Relaxed structures: TaNb4VN6

One point defect at a time was put into TaNb4VN6: Nb vacancy (site 2 of 2); Ta vacancy; V-on-Ta antisite. The perfect cell has 48 atoms. Its lattice was held, and the atoms relaxed.

TaNb4VN6 (R3), relaxed in r2SCAN:
{"group": "R3", "cell": {"a": 5.089, "c": 16.565}, "sites": [["N", "9b", 0.0016, 0.3377, 0.335], ["N", "9b", 0.0016, 0.3381, 0.4984], ["Nb", "3a", 0, 0, 0.4167], ["Nb", "9b", 0, 0.6673, "7/12"], ["Ta", "3a", 0, 0, 0.0833], ["V", "3a", 0, 0, 0.75]]}

TaNb4VN6 (R3), relaxed in PBEsol:
{"group": "R3", "cell": {"a": 5.07, "c": 16.363}, "sites": [["N", "9b", 0.0057, 0.3369, 0.9984], ["N", "9b", 0.0062, 0.337, 0.835], ["Nb", "3a", 0, 0, 0.5833], ["Nb", "9b", 0.0003, 0.6673, 0.4167], ["Ta", "3a", 0, 0, 0.9167], ["V", "3a", 0, 0, 0.25]]}

TaNb4VN6 (R3), relaxed in r2SCAN+SOC:
{"group": "R3", "cell": {"a": 5.088, "c": 16.564}, "sites": [["N", "9b", 0.0015, 0.3377, 0.335], ["N", "9b", 0.0016, 0.3381, 0.4984], ["Nb", "3a", 0, 0, 0.4167], ["Nb", "9b", 0, 0.6673, 0.5833], ["Ta", "3a", 0, 0, 0.0833], ["V", "3a", 0, 0, 0.75]]}

A neutral Nb vacancy (site 2 of 2) in TaNb4VN6 (R3), 48-atom cell, relaxed in r2SCAN:
{"group": "R3", "cell": {"a": 10.178, "c": 16.565}, "sites": [["N", "9b", 0.0004, 0.8352, 0.1666], ["N", "9b", 0.0004, 0.3319, 0.3354], ["N", "9b", 0.0012, 0.8358, 0.0022], ["N", "9b", 0.0031, 0.3345, 0.1644], ["N", "9b", 0.1583, 0.6679, 0.1661], ["N", "9b", 0.1592, 0.6686, 0.0008], ["N", "9b", 0.1649, 0.1631, 0.8306], ["N", "9b", 0.165, 0.164, 0.6672], ["Nb", "9b", 0.0004, 0.1658, 0.2542], ["Nb", "9b", 0.0004, 0.499, 0.4166], ["Nb", "9b", 0.0005, 0.6684, 0.9167], ["Nb", "9b", 0.0006, 0.1675, 0.9164], ["Nb", "9b", 0.1654, 0.0007, 0.5794], ["Ta", "3a", 0, 0, 0.0847], ["Ta", "9b", 0.0058, 0.5068, 0.0829], ["V", "3a", 0, 0, 0.7487], ["V", "9b", 0.0011, 0.5038, 0.7504]]}

A neutral Nb vacancy (site 2 of 2) in TaNb4VN6 (R3), 48-atom cell, relaxed in PBEsol:
{"group": "R3", "cell": {"a": 10.14, "c": 16.363}, "sites": [["N", "9b", 0.0013, 0.3343, 0.0018], ["N", "9b", 0.0013, 0.835, 0.1666], ["N", "9b", 0.0021, 0.8356, 0.0021], ["N", "9b", 0.0031, 0.3335, 0.1647], ["N", "9b", 0.1599, 0.6688, 0.1661], ["N", "9b", 0.1607, 0.6695, 0.0007], ["N", "9b", 0.1641, 0.1622, 0.8307], ["N", "9b", 0.1643, 0.1632, 0.6672], ["Nb", "9b", 0.0003, 0.1658, 0.254], ["Nb", "9b", 0.0004, 0.4995, 0.4166], ["Nb", "9b", 0.0004, 0.6684, 0.9167], ["Nb", "9b", 0.0004, 0.1674, 0.9164], ["Nb", "9b", 0.1653, 0.0004, 0.5795], ["Ta", "3a", 0, 0, 0.0846], ["Ta", "9b", 0.0065, 0.5063, 0.0829], ["V", "3a", 0, 0, 0.7487], ["V", "9b", 0.1646, 0.8312, 0.0837]]}

A neutral Nb vacancy (site 2 of 2) in TaNb4VN6 (R3), 48-atom cell, relaxed in r2SCAN+SOC:
{"group": "R3", "cell": {"a": 10.177, "c": 16.564}, "sites": [["N", "9b", 0.0004, 0.8352, 0.1666], ["N", "9b", 0.0004, 0.3319, 0.3354], ["N", "9b", 0.0012, 0.8358, 0.0023], ["N", "9b", 0.0031, 0.3345, 0.1644], ["N", "9b", 0.1582, 0.6678, 0.1661], ["N", "9b", 0.1591, 0.6686, 0.0008], ["N", "9b", 0.1649, 0.1631, 0.8306], ["N", "9b", 0.1651, 0.164, 0.6672], ["Nb", "9b", 0.0004, 0.499, 0.4166], ["Nb", "9b", 0.0004, 0.1658, 0.2542], ["Nb", "9b", 0.0005, 0.6684, 0.9167], ["Nb", "9b", 0.0006, 0.1675, 0.9164], ["Nb", "9b", 0.1654, 0.0007, 0.5794], ["Ta", "3a", 0, 0, 0.0847], ["Ta", "9b", 0.0058, 0.5067, 0.0829], ["V", "3a", 0, 0, 0.7486], ["V", "9b", 0.0012, 0.5039, 0.7504]]}

A neutral Ta vacancy in TaNb4VN6 (R3), 48-atom cell, relaxed in r2SCAN:
{"group": "R3", "cell": {"a": 10.178, "c": 16.565}, "sites": [["N", "9b", 0.0004, 0.8333, 0.4977], ["N", "9b", 0.0011, 0.3344, 0.1647], ["N", "9b", 0.0015, 0.8338, 0.3334], ["N", "9b", 0.0024, 0.8263, 0.0002], ["N", "9b", 0.0033, 0.3352, 0.0021], ["N", "9b", 0.0034, 0.8271, 0.1664], ["N", "9b", 0.1648, 0.1635, 0.6694], ["N", "9b", 0.1654, 0.1633, 0.8329], ["Nb", "3a", 0, 0, 0.4153], ["Nb", "9b", 0.0011, 0.166, 0.9208], ["Nb", "9b", 0.0012, 0.6669, 0.2499], ["Nb", "9b", 0.1663, 0.0009, 0.2457], ["Nb", "9b", 0.1666, 0.8265, 0.7504], ["Nb", "9b", 0.1667, 0.0002, 0.5836], ["Ta", "9b", 0.1656, 0.3338, 0.4167], ["V", "3a", 0, 0, 0.7514], ["V", "9b", 0.001, 0.5038, 0.7496]]}

A neutral Ta vacancy in TaNb4VN6 (R3), 48-atom cell, relaxed in PBEsol:
{"group": "R3", "cell": {"a": 10.14, "c": 16.363}, "sites": [["N", "9b", 0.0002, 0.8329, 0.3334], ["N", "9b", 0.0016, 0.3346, 0.1648], ["N", "9b", 0.003, 0.8277, 0.0003], ["N", "9b", 0.004, 0.8283, 0.1663], ["N", "9b", 0.004, 0.3355, 0.0019], ["N", "9b", 0.1637, 0.163, 0.6692], ["N", "9b", 0.1643, 0.1628, 0.8329], ["N", "9b", 0.1666, 0.6675, 0.1645], ["Nb", "3a", 0, 0, 0.4154], ["Nb", "9b", 0.0007, 0.166, 0.9207], ["Nb", "9b", 0.0011, 0.6667, 0.2499], ["Nb", "9b", 0.1663, 0.0008, 0.2457], ["Nb", "9b", 0.1665, 0.0001, 0.5835], ["Nb", "9b", 0.1673, 0.827, 0.7504], ["Ta", "9b", 0.166, 0.3338, 0.4167], ["V", "3a", 0, 0, 0.7514], ["V", "9b", 0.0018, 0.5033, 0.7496]]}

A neutral Ta vacancy in TaNb4VN6 (R3), 48-atom cell, relaxed in r2SCAN+SOC:
{"group": "R3", "cell": {"a": 10.177, "c": 16.564}, "sites": [["N", "9b", 0.0005, 0.8333, 0.4977], ["N", "9b", 0.0012, 0.3345, 0.1647], ["N", "9b", 0.0015, 0.8338, 0.3334], ["N", "9b", 0.0024, 0.8263, 0.0002], ["N", "9b", 0.0033, 0.3352, 0.0021], ["N", "9b", 0.0034, 0.8271, 0.1664], ["N", "9b", 0.1648, 0.1635, 0.6694], ["N", "9b", 0.1654, 0.1633, 0.8329], ["Nb", "3a", 0, 0, 0.4153], ["Nb", "9b", 0.0011, 0.166, 0.9208], ["Nb", "9b", 0.0012, 0.6669, 0.2499], ["Nb", "9b", 0.1663, 0.0009, 0.2457], ["Nb", "9b", 0.1666, 0.8265, 0.7504], ["Nb", "9b", 0.1667, 0.0002, 0.5836], ["Ta", "9b", 0.1656, 0.3338, 0.4167], ["V", "3a", 0, 0, 0.7514], ["V", "9b", 0.0009, 0.5038, 0.7496]]}

A neutral V-on-Ta antisite in TaNb4VN6 (R3), 48-atom cell, relaxed in r2SCAN:
{"group": "R3", "cell": {"a": 10.178, "c": 16.565}, "sites": [["N", "9b", 0.0021, 0.3345, 0.1649], ["N", "9b", 0.0025, 0.3346, 0.0018], ["N", "9b", 0.0026, 0.8365, 0.0028], ["N", "9b", 0.0029, 0.8368, 0.1638], ["N", "9b", 0.165, 0.6675, 0.1649], ["N", "9b", 0.1653, 0.6673, 0.0013], ["N", "9b", 0.1659, 0.1647, 0.832], ["N", "9b", 0.1661, 0.1651, 0.6685], ["Nb", "3a", 0, 0, 0.4164], ["Nb", "9b", 0.0004, 0.1665, 0.9177], ["Nb", "9b", 0.0005, 0.6671, 0.9167], ["Nb", "9b", 0.1665, 0, 0.5834], ["Nb", "9b", 0.1666, 0.0006, 0.2489], ["Nb", "9b", 0.1675, 0.8305, 0.7501], ["Ta", "9b", 0.1664, 0.3336, 0.4167], ["V", "3a", 0, 0, 0.0833], ["V", "3a", 0, 0, 0.7503], ["V", "9b", 0.0025, 0.5026, 0.7499]]}

A neutral V-on-Ta antisite in TaNb4VN6 (R3), 48-atom cell, relaxed in PBEsol:
{"group": "R3", "cell": {"a": 10.14, "c": 16.363}, "sites": [["N", "9b", 0.0028, 0.3343, 0.1649], ["N", "9b", 0.0032, 0.3344, 0.0018], ["N", "9b", 0.0033, 0.8372, 0.0029], ["N", "9b", 0.0036, 0.8374, 0.1637], ["N", "9b", 0.1648, 0.1641, 0.832], ["N", "9b", 0.1651, 0.1645, 0.6685], ["N", "9b", 0.1652, 0.6687, 0.165], ["N", "9b", 0.1656, 0.6685, 0.0013], ["Nb", "3a", 0, 0, 0.4165], ["Nb", "9b", 0.0001, 0.1665, 0.5834], ["Nb", "9b", 0.0001, 0.6662, "7/12"], ["Nb", "9b", 0.0001, 0.1664, 0.9176], ["Nb", "9b", 0.1665, 0.0005, 0.249], ["Nb", "9b", 0.1677, 0.8308, 0.7501], ["Ta", "9b", 0.1666, 0.3336, 0.4166], ["V", "3a", 0, 0, 0.0833], ["V", "3a", 0, 0, 0.7503], ["V", "9b", 0.0026, 0.5023, 0.75]]}

A neutral V-on-Ta antisite in TaNb4VN6 (R3), 48-atom cell, relaxed in r2SCAN+SOC:
{"group": "R3", "cell": {"a": 10.177, "c": 16.564}, "sites": [["N", "9b", 0.0021, 0.3345, 0.1648], ["N", "9b", 0.0025, 0.3346, 0.0018], ["N", "9b", 0.0026, 0.8365, 0.0028], ["N", "9b", 0.0029, 0.8368, 0.1638], ["N", "9b", 0.165, 0.6675, 0.1649], ["N", "9b", 0.1653, 0.6673, 0.0013], ["N", "9b", 0.1659, 0.1647, 0.832], ["N", "9b", 0.1661, 0.1651, 0.6685], ["Nb", "3a", 0, 0, 0.4164], ["Nb", "9b", 0.0004, 0.1665, 0.9177], ["Nb", "9b", 0.0005, 0.6671, 0.9167], ["Nb", "9b", 0.1665, 0.0001, 0.5834], ["Nb", "9b", 0.1666, 0.0006, 0.2489], ["Nb", "9b", 0.1675, 0.8305, 0.7501], ["Ta", "9b", 0.1664, 0.3336, 0.4167], ["V", "3a", 0, 0, 0.0833], ["V", "3a", 0, 0, 0.7503], ["V", "9b", 0.0025, 0.5026, 0.7499]]}
